Relaxed structures: InAl3AsSb3

In InAl3AsSb3, a fraction x of the As atoms was replaced by P. Every composition used one cell of 16 atoms with 2 of these sites, and the atoms and the lattice relaxed.

InAl3AsSb3 (Pm), relaxed in HSE06 (VASP):
{"group": "Pm", "cell": {"a": 7.519, "b": 4.335, "c": 7.546, "beta": 109.43}, "sites": [["Al", "1a", 0.0012, 0, 0.0019], ["Al", "1a", 0.5097, 0, 0.4913], ["Al", "1b", 0.9841, 0.5, 0.4934], ["As", "1b", 0.6291, 0.5, 0.3887], ["In", "1b", 0.5047, 0.5, 0.0151], ["Sb", "1a", 0.1255, 0, 0.3757], ["Sb", "1a", 0.633, 0, 0.865], ["Sb", "1b", 0.1126, 0.5, 0.8689]]}

In2Al6AsPSb6 (Cm), relaxed in PBEsol (VASP):
{"group": "Cm", "cell": {"a": 14.945, "b": 8.621, "c": 8.658, "beta": 125.14}, "sites": [["Al", "2a", 0.4925, 0, 0.5093], ["Al", "2a", 0.4955, 0.5, 0.5077], ["Al", "4b", 0.2494, 0.2499, 0.9969], ["Al", "4b", 0.2619, 0.2441, 0.5116], ["As", "2a", 0.3692, 0.5, 0.61], ["In", "2a", 0.4931, 0, 0.9795], ["In", "2a", 0.4943, 0.5, 0.9834], ["P", "2a", 0.3707, 0, 0.6125], ["Sb", "2a", 0.3722, 0.5, 0.1316], ["Sb", "2a", 0.3723, 0, 0.1318], ["Sb", "4b", 0.1247, 0.2504, 0.6229], ["Sb", "4b", 0.1341, 0.2499, 0.1357]]}

In2Al6AsPSb6 (Cm), relaxed in r2SCAN (VASP):
{"group": "Cm", "cell": {"a": 14.989, "b": 8.64, "c": 8.683, "beta": 125.12}, "sites": [["Al", "2a", 0.4926, 0, 0.509], ["Al", "2a", 0.4954, 0.5, 0.5075], ["Al", "4b", 0.2495, 0.2498, 0.9976], ["Al", "4b", 0.2617, 0.2444, 0.511], ["As", "2a", 0.3694, 0.5, 0.6098], ["In", "2a", 0.493, 0, 0.9792], ["In", "2a", 0.4943, 0.5, 0.9834], ["P", "2a", 0.3705, 0, 0.6115], ["Sb", "2a", 0.372, 0.5, 0.1316], ["Sb", "2a", 0.3722, 0, 0.1318], ["Sb", "4b", 0.1249, 0.2503, 0.6239], ["Sb", "4b", 0.1342, 0.25, 0.1357]]}

InAl3PSb3 (Pm), relaxed in HSE06 (VASP):
{"group": "Pm", "cell": {"a": 7.45, "b": 4.291, "c": 7.492, "beta": 109.4}, "sites": [["Al", "1a", 0.0016, 0, 0.0026], ["Al", "1a", 0.5144, 0, 0.4876], ["Al", "1b", 0.976, 0.5, 0.4903], ["In", "1b", 0.5075, 0.5, 0.0222], ["P", "1b", 0.6292, 0.5, 0.389], ["Sb", "1a", 0.1258, 0, 0.3762], ["Sb", "1a", 0.6325, 0, 0.8642], ["Sb", "1b", 0.113, 0.5, 0.8678]]}

InAl3PSb3 (Pm), relaxed in PBEsol (VASP):
{"group": "Pm", "cell": {"a": 7.438, "b": 4.287, "c": 7.477, "beta": 109.35}, "sites": [["Al", "1a", 0.0021, 0, 0.0038], ["Al", "1a", 0.515, 0, 0.4865], ["Al", "1b", 0.9753, 0.5, 0.4899], ["In", "1b", 0.5072, 0.5, 0.022], ["P", "1b", 0.6286, 0.5, 0.3885], ["Sb", "1a", 0.1268, 0, 0.3778], ["Sb", "1a", 0.6321, 0, 0.8637], ["Sb", "1b", 0.1128, 0.5, 0.8677]]}

InAl3PSb3 (Pm), relaxed in r2SCAN (VASP):
{"group": "Pm", "cell": {"a": 7.461, "b": 4.298, "c": 7.504, "beta": 109.38}, "sites": [["Al", "1a", 0.0016, 0, 0.0029], ["Al", "1a", 0.5147, 0, 0.4873], ["Al", "1b", 0.9757, 0.5, 0.4902], ["In", "1b", 0.5074, 0.5, 0.0222], ["P", "1b", 0.6294, 0.5, 0.3893], ["Sb", "1a", 0.126, 0, 0.3765], ["Sb", "1a", 0.6324, 0, 0.8639], ["Sb", "1b", 0.1127, 0.5, 0.8677]]}
